Computed properties of Fe5Rh4Ni (P4/m)

Fe5Rh4Ni was derived from Fe5Rh4Co (P4/m; itself made from FeRh by substitution) by replacing Co by Ni.

How was it computed?
Structure relaxed by PBE in the program Quantum ESPRESSO. Also run on that structure: SCAN (VASP). Relaxed separately: the machine-learned potential MACE-MPA-0.

Computing times, on virtual CPUs of a shared server
Method | k-points | One run
PBE (Quantum ESPRESSO) | 5×5×11 | 4.2 min on 16 CPUs
SCAN (VASP) | 5×5×11 | not given
MACE-MPA-0 | n/a | under 1 s on 1 CPU
One run is the wall time to compute the 10-atom cell from scratch, at fixed geometry with those k-points, plus any analysis of its bands, orbitals and charges, which differs between methods.

The density of states is a broadened average over interpolated bands, and can be 20% or more from the value at the Fermi level itself. The spins were started parallel, and another order may lie lower.

What does the calculation predict?
Property | PBE | MACE-MPA-0 | SCAN
Formation energy (eV/atom) | −0.033 | −0.027 | n/a
Spin moment per atom (μB) | 2.04 | n/a | 2.11
Volume per atom (Å³) | 13.22 | 13.35 | n/a
Bulk modulus (GPa) | n/a | 192 | n/a
Density of states at E_F (states/eV per atom) | 1.12 | n/a | 0.86

It has no band gap in PBE, and the states at the Fermi level are mainly Fe d.

What is known of its stability?
At 0 K, MACE-MPA-0 finds it unstable, with imaginary vibration in a supercell of 20 atoms (down to 31i cm⁻¹).

Where are the atoms?
data_Fe5Rh4Ni
_symmetry_space_group_name_H-M 'P4/m'
_symmetry_Int_Tables_number 83
_cell_length_a 6.6
_cell_length_b 6.6
_cell_length_c 3.036
_cell_angle_alpha 90
_cell_angle_beta 90
_cell_angle_gamma 90
loop_
_atom_site_label
_atom_site_fract_x
_atom_site_fract_y
_atom_site_fract_z
Fe1 0.2131 0.4018 0
Fe2 0 0 0
Ni1 0.5 0.5 0.5
Rh1 0.3031 0.0978 0.5